Computed properties of HfTiC (R3m)

The starting structure is that of Ti2C (R-3m), with half of the Ti replaced by Hf in one ordered arrangement.

How was it computed?
The geometry is from PBEsol (GPAW, 550 eV cutoff) under symmetry constraints. Values from the machine-learned potential SevenNet-0 follow a separate relaxation.

Computing times, on virtual CPUs of a shared server
Method | k-points | One run
PBEsol (GPAW) | 14×14×14 | 3.4 min on 2 CPUs
SevenNet-0 | n/a | under 1 s on 1 CPU
One run is the wall time to compute the 3-atom cell from scratch, at fixed geometry with those k-points, plus any analysis of its bands, orbitals and charges, which differs between methods.

The density of states is a broadened average over interpolated bands, and can be 20% or more from the value at the Fermi level itself. The formation energy's elemental references include diamond-cubic C. The Fermi velocity is from interpolated bands, which at times puts it 10 to 20% too low.

What does the calculation predict?
Property | Method and value
Formation energy (eV/atom) | PBEsol gives −0.678, SevenNet-0 gives −0.675
Volume per atom (Å³) | PBEsol gives 14.41, SevenNet-0 gives 15.21
Bulk modulus (GPa) | SevenNet-0 gives 126
Density of states at E_F (states/eV per atom) | PBEsol gives 0.58
Mean Fermi velocity (10⁵ m/s) | PBEsol gives 3.3

It has no band gap in PBEsol, and the states at the Fermi level are mainly Ti d and Hf d.

What is known of its stability?
At 0 K, SevenNet-0 finds no imaginary vibration in a supercell of 24 atoms.

Where are the atoms?
The crystal is trigonal (R3m). Its primitive cell in fractional coordinates:
a, b, c = 3.17, 3.17, 5.293 Å; α, β, γ = 90°, 107.43°, 120°
C 0.0126 0.5063 0.5188
Ti 0.4864 0.2432 0.7296
Hf 0.501 0.7505 0.2515